Relaxed structures: Cu2ZnSiTe4

In Cu2ZnSiTe4, one Si atom in 4 was replaced by Cd, Pt or Au. All runs used one cell of 32 atoms, in which the atoms and the lattice relaxed.

Cd substituting for Si in Cu2ZnSiTe4 (I-42m), 1 in 4, relaxed in r2SCAN:
{"group": "I-4m2", "cell": {"a": 8.425, "c": 24.312}, "sites": [["Cd", "2a", 0, 0, 0], ["Cu", "16j", 0.2423, 0.2458, 0.6264], ["Si", "2b", 0, 0, 0.5], ["Si", "2c", 0, 0.5, 0.25], ["Si", "2d", 0, 0.5, 0.75], ["Te", "8i", 0, 0.244, 0.4366], ["Te", "8i", 0, 0.2491, 0.6898], ["Te", "8i", 0, 0.2569, 0.9292], ["Te", "8i", 0, 0.2635, 0.1828], ["Zn", "4e", 0, 0, 0.243], ["Zn", "4f", 0, 0.5, 0.5049]]}

Cd substituting for Si in Cu2ZnSiTe4 (I-42m), 1 in 4, relaxed in PBEsol:
{"group": "I-4m2", "cell": {"a": 8.357, "c": 24.083}, "sites": [["Cd", "2a", 0, 0, 0], ["Cu", "16j", 0.2422, 0.2457, 0.6264], ["Si", "2b", 0, 0, 0.5], ["Si", "2c", 0, 0.5, 0.25], ["Si", "2d", 0, 0.5, 0.75], ["Te", "8i", 0, 0.2453, 0.4359], ["Te", "8i", 0, 0.2475, 0.6892], ["Te", "8i", 0, 0.2571, 0.929], ["Te", "8i", 0, 0.2624, 0.182], ["Zn", "4e", 0, 0, 0.2428], ["Zn", "4f", 0, 0.5, 0.5042]]}

Pt substituting for Si in Cu2ZnSiTe4 (I-42m), 1 in 4, relaxed in r2SCAN:
{"group": "I-4m2", "cell": {"a": 8.502, "c": 23.488}, "sites": [["Cu", "16j", 0.2466, 0.2525, 0.6241], ["Pt", "2a", 0, 0, 0], ["Si", "2b", 0, 0, 0.5], ["Si", "2c", 0, 0.5, 0.25], ["Si", "2d", 0, 0.5, 0.75], ["Te", "8i", 0, 0.2427, 0.4354], ["Te", "8i", 0, 0.2466, 0.9358], ["Te", "8i", 0, 0.2564, 0.6858], ["Te", "8i", 0, 0.2587, 0.1836], ["Zn", "4e", 0, 0, 0.248], ["Zn", "4f", 0, 0.5, 0.5026]]}

Pt substituting for Si in Cu2ZnSiTe4 (I-42m), 1 in 4, relaxed in PBEsol:
{"group": "I-4m2", "cell": {"a": 8.448, "c": 23.224}, "sites": [["Cu", "16j", 0.2468, 0.2519, 0.6243], ["Pt", "2a", 0, 0, 0], ["Si", "2b", 0, 0, 0.5], ["Si", "2c", 0, 0.5, 0.25], ["Si", "2d", 0, 0.5, 0.75], ["Te", "8i", 0, 0.2444, 0.4349], ["Te", "8i", 0, 0.2464, 0.9354], ["Te", "8i", 0, 0.2549, 0.6851], ["Te", "8i", 0, 0.2574, 0.1829], ["Zn", "4e", 0, 0, 0.248], ["Zn", "4f", 0, 0.5, 0.5027]]}

Pt substituting for Si in Cu2ZnSiTe4 (I-42m), 1 in 4, relaxed in HSE06:
{"group": "I-4m2", "cell": {"a": 8.524, "c": 23.649}, "sites": [["Cu", "16j", 0.2466, 0.2533, 0.8759], ["Pt", "2a", 0, 0, 0], ["Si", "2b", 0, 0, 0.5], ["Si", "2c", 0, 0.5, 0.25], ["Si", "2d", 0, 0.5, 0.75], ["Te", "8i", 0, 0.2391, 0.4355], ["Te", "8i", 0, 0.2474, 0.9374], ["Te", "8i", 0, 0.2594, 0.6864], ["Te", "8i", 0, 0.2609, 0.1845], ["Zn", "4e", 0, 0, 0.2483], ["Zn", "4f", 0, 0.5, 0.5001]]}

Au substituting for Si in Cu2ZnSiTe4 (I-42m), 1 in 4, relaxed in r2SCAN:
{"group": "I-4m2", "cell": {"a": 8.49, "c": 23.714}, "sites": [["Au", "2a", 0, 0, 0], ["Cu", "16j", 0.2446, 0.25, 0.625], ["Si", "2b", 0, 0, 0.5], ["Si", "2c", 0, 0.5, 0.25], ["Si", "2d", 0, 0.5, 0.75], ["Te", "8i", 0, 0.2432, 0.436], ["Te", "8i", 0, 0.252, 0.9326], ["Te", "8i", 0, 0.253, 0.6874], ["Te", "8i", 0, 0.2608, 0.183], ["Zn", "4e", 0, 0, 0.2457], ["Zn", "4f", 0, 0.5, 0.5039]]}

Au substituting for Si in Cu2ZnSiTe4 (I-42m), 1 in 4, relaxed in PBEsol:
{"group": "I-4m2", "cell": {"a": 8.431, "c": 23.46}, "sites": [["Au", "2a", 0, 0, 0], ["Cu", "16j", 0.2448, 0.2495, 0.6251], ["Si", "2b", 0, 0, 0.5], ["Si", "2c", 0, 0.5, 0.25], ["Si", "2d", 0, 0.5, 0.75], ["Te", "8i", 0, 0.2448, 0.4353], ["Te", "8i", 0, 0.2515, 0.6868], ["Te", "8i", 0, 0.2517, 0.9323], ["Te", "8i", 0, 0.2596, 0.1822], ["Zn", "4e", 0, 0, 0.2456], ["Zn", "4f", 0, 0.5, 0.5037]]}

Au substituting for Si in Cu2ZnSiTe4 (I-42m), 1 in 4, relaxed in HSE06:
{"group": "I-4m2", "cell": {"a": 8.536, "c": 23.727}, "sites": [["Au", "2a", 0, 0, 0], ["Cu", "16j", 0.2451, 0.2506, 0.6248], ["Si", "2b", 0, 0, 0.5], ["Si", "2c", 0, 0.5, 0.25], ["Si", "2d", 0, 0.5, 0.75], ["Te", "8i", 0, 0.2399, 0.4362], ["Te", "8i", 0, 0.2524, 0.9334], ["Te", "8i", 0, 0.2564, 0.6877], ["Te", "8i", 0, 0.2627, 0.1839], ["Zn", "4e", 0, 0, 0.2463], ["Zn", "4f", 0, 0.5, 0.5024]]}
